Relaxed structures: Al2NP

In Al2NP, every P atom was replaced by As or Sb. Each began in the structure of Al2NP, and the atoms and the lattice relaxed within its symmetry.

Al2NAs (P3m1), relaxed in PBE (VASP):
{"group": "P3m1", "cell": {"a": 3.552, "c": 5.976}, "sites": [["Al", "1a", 0, 0, 0.0572], ["Al", "1b", "1/3", "2/3", 0.4513], ["As", "1b", "1/3", "2/3", 0.8659], ["N", "1a", 0, 0, 0.3756]]}

Al2NAs (P3m1), held on the lattice of Al2NP, relaxed in PBE (VASP):
{"group": "P3m1", "cell": {"a": 3.486, "c": 5.795}, "sites": [["Al", "1a", 0, 0, 0.0574], ["Al", "1b", "1/3", "2/3", 0.4488], ["As", "1b", "1/3", "2/3", 0.8636], ["N", "1a", 0, 0, 0.3802]]}
